Orthorhombic TaMoSe4 from first principles

The starting structure is that of MoSe2 (P6_3/mmc), with 1/2 of the Mo replaced by Ta in one ordered arrangement.

Structure relaxed by PBE+D3(BJ) in the program VASP.

Computing times, on virtual CPUs of a shared server
Method | k-points | One run
PBE+D3(BJ) (VASP) | 9×3×5 | 4.8 min on 1 CPU
One run is the wall time to compute the 12-atom cell from scratch, at fixed geometry with those k-points, plus any analysis of its bands, orbitals and charges, which differs between methods.

The density of states is a broadened average over interpolated bands, and can be 20% or more from the value at the Fermi level itself. The orbitals' densities at the program's own Fermi level add up to more than the PBE+D3(BJ) density of states. Two such values in three are over 10% too low, and some by half.

The crystal is orthorhombic (Pmmn). Its primitive cell in POSCAR format:
TaMoSe4
1.0
3.3524 0 0
0 12.5578 0
0 0 5.82
Se Mo Ta
8 2 2
Direct
0 0.6322 0.4194
0.5 0.1322 0.5806
0 0.3678 0.4194
0.5 0.8678 0.5806
0.5 0.6345 0.9121
0 0.1345 0.0879
0.5 0.3655 0.9121
0 0.8655 0.0879
0.5 0.5 0.5838
0 0 0.4162
0 0.5 0.0801
0.5 0 0.9199

Formation energy (eV/atom): PBE+D3(BJ) gives −0.731
Volume per atom (Å³): PBE+D3(BJ) gives 20.42
Density of states within 0.4 eV of E_F (states/eV per atom): PBE+D3(BJ) gives 0.48

It has no band gap in PBE+D3(BJ), and the states at the Fermi level are mainly Mo d, Ta d and Se p.

A sample of this composition has been made, with a cell that fits R3m (Hotje et al., 2005).